Crystal record: HfSi4C5 (P3m1)

This crystal was built from SnSi4C5 (P3m1; itself made from SiC by substitution) by replacing Sn by Hf.

Method
PBE: plane-wave DFT (our DFT code), gave the structure
HSE06@PBE: hybrid DFT (GPAW), at the PBE geometry
PET-OMAD-S: machine-learned potential, relaxed for itself

Computing times, on virtual CPUs of a shared Intel Xeon (Granite Rapids) server
Method | k-points | One run
PBE (our DFT code) | 11×11×3 | 43 s on 1 CPU
r2SCAN (our DFT code) | 11×11×3 | 45 s on 1 CPU
HSE06@PBE (GPAW) | 6×6×1 | not given
PET-OMAD-S | n/a | under 1 s on 1 CPU
One run is the wall time to compute the 10-atom cell from scratch, at fixed geometry with those k-points, plus any analysis of its bands, orbitals and charges, which differs between methods.

A machine-learned potential finds that this structure, once disturbed, distorts and gains at least 62 meV per atom. The HSE06@PBE k-mesh misses a band edge, which was reached by a step of 0.19 eV along the PBE bands. The formation energy's elemental references include diamond-cubic C.

Structure
Trigonal, P3m1 (No. 156), with a = 3.183 Å, c = 13.197 Å
C 1a (0, 0, 0.9280), 1c (2/3, 1/3, 0.3596), 1b (1/3, 2/3, 0.1694), 1a (0, 0, 0.5499), 1b (1/3, 2/3, 0.7412)
Si 1a (0, 0, 0.4050), 1a (0, 0, 0.7871), 1c (2/3, 1/3, 0.2139), 1b (1/3, 2/3, 0.5959)
Hf 1b (1/3, 2/3, 0.9999)

Hf has 4 C at 2.07 to 2.24 Å; Si has 4 C at 1.86 to 1.94 Å.

Stability
At 0 K, PET-OMAD-S finds it unstable against strain.

Properties
Property | Method and value
Band gap (eV) | PBE gives 1.08, HSE06@PBE gives 1.86
Formation energy (eV/atom) | PBE gives −0.141, PET-OMAD-S gives −0.131
Volume per atom (Å³) | PBE gives 11.58, PET-OMAD-S gives 11.40
Harmonic-mean electron mass (m_e) | PBE gives 0.507
Harmonic-mean hole mass (m_e) | PBE gives 0.43

In PBE the gap is direct; the conduction edge is mainly Hf d.